MnCoPtCu (Pmmm)

MnCoPtCu was derived from MnCoPtNi (Pmmm; itself made from MnNi3 by substitution) by replacing Ni by Cu.

Method
We optimised the atoms and lattice with plane-wave PBEsol in VASP, keeping the symmetry. We then ran all-electron revPBE (FLEUR) on the result. For comparison we relaxed it with the machine-learned potential MACE-MPA-0.

Computing times, on virtual CPUs of a shared server
Method | k-points | One run
PBEsol (VASP) | 11×11×11 | not given
revPBE (FLEUR) | 11×11×11 | 8.2 min on 8 CPUs
MACE-MPA-0 | n/a | under 1 s on 1 CPU
One run is the wall time to compute the 4-atom cell from scratch, at fixed geometry with those k-points, plus any analysis of its bands, orbitals and charges, which differs between methods.

The density of states is a broadened average over interpolated bands, and can be 20% or more from the value at the Fermi level itself. The formation energy's elemental references include antiferromagnetic fcc Mn. The Fermi velocity is from interpolated bands, which at times puts it 10 to 20% too low. Bulk MnCoPtCu was computed with parallel spins. At its relaxed geometry under PBEsol, one antiparallel start ends about 30 meV per magnetic atom higher, and no other order was tried. The k-mesh alone can make changes of about 3% in the density of states, so its trend here is hardly resolved.

Structure
The crystal is orthorhombic (Pmmm). Its primitive cell in POSCAR format:
MnCoPtCu
1.0
3.6398 0 0
0 3.6109 0
0 0 3.7544
Mn Co Cu Pt
1 1 1 1
Direct
0 0 0
0.5 0.5 0
0.5 0 0.5
0 0.5 0.5

Properties
Property | Method and value
Formation energy (eV/atom) | PBEsol gives −0.057, MACE-MPA-0 gives −0.120
Spin moment per atom (μB) | PBEsol gives 1.22, revPBE gives 1.32
Volume per atom (Å³) | PBEsol gives 12.34, MACE-MPA-0 gives 13.20
Bulk modulus (GPa) | MACE-MPA-0 gives 179
Density of states at E_F (states/eV per atom) | PBEsol gives 1.15, revPBE gives 0.97
Mean Fermi velocity (10⁵ m/s) | PBEsol gives 2.5, revPBE gives 2.9

It has no band gap in PBEsol. In Quantum ESPRESSO, PBEsol gives a spin moment per atom of 1.33 μB. With 14×14×14 k-points in place of 11×11×11, PBEsol gives a mean Fermi velocity of 2.7 × 10⁵ m/s.

Stability
At 0 K, MACE-MPA-0 finds no imaginary vibration in a supercell of 32 atoms.